Relaxed structures: Si2N2O

Films of Si2N2O with (010) faces were cut to different thicknesses. Each has the bulk's composition, and bare surfaces. The in-plane lattice was held at the bulk's, and all atoms relaxed.

The (010) surface of Si2N2O (Cmc21), 5.5 Å film, relaxed in PBE (Quantum ESPRESSO):
20
Lattice="8.9664 0 0 0 4.8978 0 0 0 17.1783" pbc="T T F"
O 0 1.523 6.53
N 1.959 4.355 6.467
N 7.008 4.355 6.467
Si 1.499 0.951 6.877
Si 7.468 0.951 6.877
O 4.483 3.728 7.523
Si 2.858 3.626 7.688
Si 6.108 3.626 7.688
N 2.407 1.947 7.909
N 6.559 1.947 7.909
N 2.407 4.396 9.27
N 6.559 4.396 9.27
Si 2.858 1.177 9.49
Si 6.108 1.177 9.49
O 4.483 1.279 9.655
Si 1.499 3.4 10.301
Si 7.468 3.4 10.301
O 0 3.972 10.648
N 1.959 1.906 10.712
N 7.008 1.906 10.712

The (010) surface of Si2N2O (Cmc21), 8.3 Å film, relaxed in PBE (Quantum ESPRESSO):
30
Lattice="8.9664 0 0 0 4.8978 0 0 0 19.9521" pbc="T T F"
O 0 1.529 6.506
N 1.937 4.337 6.478
N 7.03 4.337 6.478
Si 1.483 0.935 6.874
Si 7.483 0.935 6.874
O 4.483 3.684 7.432
Si 2.861 3.615 7.688
Si 6.105 3.615 7.688
N 2.398 1.93 7.91
N 6.568 1.93 7.91
N 2.528 4.357 9.278
N 6.438 4.357 9.278
Si 2.885 1.149 9.423
Si 6.082 1.149 9.423
O 4.483 1.431 9.674
O 0 3.879 10.278
Si 1.598 3.598 10.529
Si 7.368 3.598 10.529
N 1.955 1.908 10.675
N 7.011 1.908 10.675
N 2.085 4.379 12.042
N 6.881 4.379 12.042
Si 1.622 1.166 12.264
Si 7.344 1.166 12.264
O 0 1.236 12.52
Si 3 3.384 13.078
Si 5.966 3.384 13.078
O 4.483 3.978 13.446
N 2.547 1.888 13.475
N 6.42 1.888 13.475

The (010) surface of Si2N2O (Cmc21), 11.1 Å film, relaxed in PBE (Quantum ESPRESSO):
40
Lattice="8.9664 0 0 0 4.8978 0 0 0 22.726" pbc="T T F"
O 0 1.522 6.496
N 1.937 4.331 6.478
N 7.029 4.331 6.478
Si 1.481 0.929 6.872
Si 7.486 0.929 6.872
O 4.483 3.668 7.419
Si 2.863 3.607 7.687
Si 6.104 3.607 7.687
N 2.389 1.925 7.913
N 6.577 1.925 7.913
N 2.541 4.349 9.278
N 6.425 4.349 9.278
Si 2.892 1.139 9.416
Si 6.074 1.139 9.416
O 4.483 1.435 9.655
O 0 3.836 10.194
Si 1.597 3.594 10.522
Si 7.369 3.594 10.522
N 1.973 1.904 10.677
N 6.993 1.904 10.677
N 1.973 4.353 12.049
N 6.993 4.353 12.049
Si 1.597 1.145 12.204
Si 7.369 1.145 12.204
O 0 1.387 12.532
O 4.483 3.884 13.071
Si 2.892 3.588 13.31
Si 6.074 3.588 13.31
N 2.541 1.9 13.448
N 6.425 1.9 13.448
N 2.389 4.374 14.813
N 6.577 4.374 14.813
Si 2.863 1.159 15.039
Si 6.104 1.159 15.039
O 4.483 1.219 15.307
Si 1.481 3.378 15.854
Si 7.486 3.378 15.854
N 1.937 1.882 16.248
N 7.029 1.882 16.248
O 0 3.971 16.23
